Crystal record: RbNa4I5 (C2/m)

The starting structure is a calculated one from the Alexandria database (agm006102222).

How was it computed?
Our DFT code relaxed the cell in HSE06, with our DFT code's soft PAW datasets, plane waves to 420 eV, Gaussian smearing of 0.02 eV. A copy was also relaxed with r2SCAN (our DFT code) and the machine-learned potential PET-OMAD-S.

Computing times, on virtual CPUs of a shared AMD EPYC server
Method | k-points | One run
HSE06 (our DFT code) | 6×6×6 | 1.7 min on 12 CPUs
HSE06 (VASP) | 3×3×3 | not given
r2SCAN (our DFT code) | 6×6×6 | 2.1 min on 2 CPUs
r2SCAN-L (VASP) | 6×6×6 | not given
r2SCAN+D3(BJ)-ATM (our DFT code) | 6×6×6 | 3 min on 2 CPUs
HSE03 (VASP) | 3×3×3 | not given
PET-OMAD-S | n/a | under 1 s on 1 CPU
One run is the wall time to compute the 10-atom cell from scratch, at fixed geometry with those k-points, plus any analysis of its bands, orbitals and charges, which differs between methods. Semilocal runs correct the energies, forces and stresses of HSE06 (VASP) for a coarse k-mesh, and a single run's time leaves them out.

Spin-orbit coupling is left out of the properties listed below, though the crystal holds I. The formation energy's elemental references include the I2 molecule.

What does the calculation predict?
Property | HSE06 | r2SCAN | PET-OMAD-S
Band gap (eV) | 4.56 | 4.30 | n/a
Formation energy (eV/atom) | −1.502 | −1.630 | −1.407
Volume per atom (Å³) | 37.56 | 37.02 | 35.83
Bulk modulus (GPa) | n/a | n/a | 14
Harmonic-mean electron mass (m_e) | n/a | 0.300 | n/a
Harmonic-mean hole mass (m_e) | n/a | 0.94 | n/a

In HSE06 the gap is direct; the valence edge is mainly I p; the conduction edge is mainly I s and Na s.

What is known of its stability?
At 0 K, PBEsol in our DFT code finds no imaginary vibration at the zone centre.

Where are the atoms?
The crystal is monoclinic (C2/m). Its primitive cell in POSCAR format:
RbNa4I5
1.0
0 -4.6963 0
-7.8314 2.3481 0.0013
-2.0866 2.3481 -10.2114
Na Rb I
4 1 5
Direct
0.8012 0.3886 0.2139
0.1988 0.6114 0.7861
0.5957 0.7898 0.4015
0.4043 0.2102 0.5985
0 0 0
0 0.5 0.5
0.7923 0.9028 0.6819
0.2077 0.0972 0.3181
0.6108 0.3397 0.8819
0.3892 0.6603 0.1181

Rb has 6 I at 3.55 to 3.58 Å; Na has 6 I at 3.19 to 3.56 Å.